Relaxed structures: Tl3PO4

In Tl3PO4, a fraction x of the P atoms was replaced by As. Every composition used one cell of 16 atoms with 2 of these sites, and the atoms and the lattice relaxed.

Tl6AsPO8 (P3), relaxed in r2SCAN (doubtful: two programs disagree under PBEsol):
{"group": "P3", "cell": {"a": 8.638, "c": 5.142}, "sites": [["As", "1b", "1/3", "2/3", 0.4879], ["O", "1b", "1/3", "2/3", 0.1544], ["O", "1c", "2/3", "1/3", 0.6899], ["O", "3d", 0.1226, 0.5223, 0.5884], ["O", "3d", 0.54, 0.3994, 0.09], ["P", "1c", "2/3", "1/3", 0.9946], ["Tl", "3d", 0.0837, 0.3565, 0.0064], ["Tl", "3d", 0.3655, 0.2702, 0.5048]]}

Tl6AsPO8 (P3), relaxed in PBEsol (doubtful: two programs disagree under PBEsol):
{"group": "P3", "cell": {"a": 8.553, "c": 5.115}, "sites": [["As", "1b", "1/3", "2/3", 0.4866], ["O", "1b", "1/3", "2/3", 0.1488], ["O", "1c", "2/3", "1/3", 0.6843], ["O", "3d", 0.12, 0.5152, 0.5858], ["O", "3d", 0.5328, 0.394, 0.0876], ["P", "1c", "2/3", "1/3", 0.9926], ["Tl", "3d", 0.0805, 0.3538, 0.0117], ["Tl", "3d", 0.3622, 0.2698, 0.5093]]}
